SnGe4 (I41/a)

The starting structure is that of Ge (Fd-3m), with 1/5 of the Ge replaced by Sn in one ordered arrangement.

How was it computed?
We optimised the atoms and lattice with plane-wave r2SCAN in our DFT code, keeping the symmetry. For comparison we relaxed it with PBEsol (our DFT code) and the machine-learned potential SevenNet-l3i5.

Computing times, on virtual CPUs of a shared AMD EPYC server
Method | k-points | One run
r2SCAN (our DFT code) | 6×6×6 | 70 s on 1 CPU
r2SCAN (GPAW) | 6×6×6 | not given
PBEsol (our DFT code) | 6×6×6 | 46 s on 1 CPU
rMS-RPBEl (VASP) | 6×6×6 | not given
r2SCAN (our DFT code, second run) | 6×6×6 | 48 s on 1 CPU
HSE06 (our DFT code) | 6×6×6 | 1.7 min on 8 CPUs
SevenNet-l3i5 | n/a | under 1 s on 1 CPU
One run is the wall time to compute the 10-atom cell from scratch, at fixed geometry with those k-points, plus any analysis of its bands, orbitals and charges, which differs between methods.

The hardness isn't simulated, but is estimated as 0.151 times the shear modulus, by Teter's empirical rule. In tests on known covalent crystals, that was typically within 20% of the measured hardness, and at times 50% off. It leaves out the hardening of real samples by alloying, dopants and other defects. The density of states is a broadened average over interpolated bands, and can be 20% or more from the value at the Fermi level itself.

Where are the atoms?
{"space_group": "I41/a (No. 88, origin choice 1)", "abc_angstrom": [9.252, 9.252, 5.865], "angles": [90, 90, 90], "sites": [["Ge", "16f", 0.1049, 0.2048, 0.233], ["Sn", "4b", 0, 0, 0.5]]}

What is known of its stability?
At 0 K, PBEsol finds no imaginary vibration at the zone centre. In r2SCAN it is unstable against its elements.

What does the calculation predict?
Property | Method and value
Formation energy (eV/atom) | r2SCAN gives 0.025, PBEsol gives 0.020, SevenNet-l3i5 gives 0.014
Volume per atom (Å³) | r2SCAN gives 25.10, PBEsol gives 25.02, SevenNet-l3i5 gives 25.88
Bulk modulus (GPa) | PBEsol gives 60, SevenNet-l3i5 gives 55
Vickers hardness estimate (GPa) | PBEsol gives 6.0, SevenNet-l3i5 gives 3.0
Density of states at E_F (states/eV per atom) | r2SCAN gives 0.01, PBEsol gives 0.02
Shear modulus (GPa) | PBEsol gives 40, SevenNet-l3i5 gives 20

It has no band gap in r2SCAN.